Crystal record: YbTlSSe (R3m)

The starting structure is that of TlYbS2 (R-3m), with half of the S replaced by Se in one ordered arrangement.

Method
Structure relaxed by PBEsol in our DFT code. Relaxed separately: the machine-learned potential PET-OMat-S.

Computing times, on virtual CPUs of a shared Intel Xeon (Granite Rapids) server
Method | k-points | One run
PBEsol (our DFT code) | 10×10×10 | 86 s on 2 CPUs
r2SCAN (our DFT code) | 10×10×10 | 2.4 min on 1 CPU
PET-OMat-S | n/a | under 1 s on 1 CPU
One run is the wall time to compute the 4-atom cell from scratch, at fixed geometry with those k-points, plus any analysis of its bands, orbitals and charges, which differs between methods.

The density of states is a broadened average over interpolated bands, and can be 20% or more from the value at the Fermi level itself. The orbitals' densities at the program's own Fermi level add up to more than the PBEsol density of states. Two such values in three are over 10% too low, and some by half. The formation energy's elemental references include the S8 molecule. The Fermi velocity is from interpolated bands, which at times puts it 10 to 20% too low.

Structure
Trigonal, R3m (No. 160, hexagonal axes), with a = 4.021 Å, c = 21.724 Å
S 3a (0, 0, 0.7346)
Se 3a (0, 0, 0.2626)
Yb 3a (0, 0, 0.0043)
Tl 3a (0, 0, 0.4986)

Properties
Property | PBEsol | PET-OMat-S
Formation energy (eV/atom) | −1.208 | −1.439
Volume per atom (Å³) | 25.34 | 27.22
Bulk modulus (GPa) | n/a | 41
Density of states at E_F (states/eV per atom) | 1.53 | n/a
Mean Fermi velocity (10⁵ m/s) | 1.4 | n/a

It has no band gap in PBEsol. In VASP, PBEsol gives a formation energy of −1.070 eV/atom, a density of states at E_F of 0.60 states/eV per atom and a mean Fermi velocity of 3.4 × 10⁵ m/s.

Stability
At 0 K, PET-OMat-S finds no imaginary vibration in a supercell of 16 atoms.